Crystal record: Gd9ZnGa2 (Cmmm)

This crystal was built from Y3Zn (P4/mmm) by replacing 66.7% of the Zn by Ga in an ordered pattern, then replacing Y by Gd.

Structure relaxed by PBEsol in the program VASP. Relaxed separately: the hybrid HSE06 (our DFT code) and PBEsol+U (our DFT code; an effective U of 6 eV on Gd f (orthogonalised atomic orbitals)).

Computing times, on virtual CPUs of a shared AMD EPYC server
Method | k-points | One run
PBEsol (VASP) | 6×6×4 | not given
PBEsol+U (our DFT code) | 6×6×4 | 77 s on 2 CPUs
r2SCAN (our DFT code) | 6×6×4 | 76 s on 4 CPUs
HSE06 (our DFT code) | 6×6×4 | 3 min on 16 CPUs
HISS (our DFT code) | 6×6×4 | 3.2 min on 16 CPUs
One run is the wall time to compute the 12-atom cell from scratch, at fixed geometry with those k-points, plus any analysis of its bands, orbitals and charges, which differs between methods.

PBEsol: Without U the 4f levels lie too near the Fermi level. HSE06: An open 4f shell can settle in one of several states, which need not be the lowest. PBEsol+U: An open 4f shell can settle in one of several states, which need not be the lowest. HSE06 tends to make a metal's bands too wide and its moments too large, so a GGA is often nearer to measurement. The density of states is a broadened average over interpolated bands, and can be 20% or more from the value at the Fermi level itself. The spins were started parallel, and another order may lie lower.

data_Gd9ZnGa2
_symmetry_space_group_name_H-M 'Cmmm'
_symmetry_Int_Tables_number 65
_cell_length_a 5.027
_cell_length_b 15.124
_cell_length_c 8.441
_cell_angle_alpha 90
_cell_angle_beta 90
_cell_angle_gamma 90
loop_
_atom_site_label
_atom_site_fract_x
_atom_site_fract_y
_atom_site_fract_z
Ga1 0 0.3355 0.5
Zn1 0 0 0.5
Gd1 0 0.3333 0
Gd2 0 0 0
Gd3 0 0.167 0.2933
Gd4 0 0.5 0.2923

Property | Method and value
Formation energy (eV/atom) | PBEsol gives −0.244, HSE06 gives −0.249
Spin moment per atom (μB) | PBEsol gives 5.60, HSE06 gives 6.03, PBEsol+U gives 5.79
Volume per atom (Å³) | PBEsol gives 26.74, HSE06 gives 29.45, PBEsol+U gives 27.18
Density of states within 0.4 eV of E_F (states/eV per atom) | PBEsol gives 2.05, HSE06 gives 0.66, PBEsol+U gives 1.07

It has no band gap in PBEsol, and the states at the Fermi level are mainly Gd f and Gd d. It has none in HSE06 or HISS either.

At 0 K, PBEsol in our DFT code finds no imaginary vibration at the zone centre.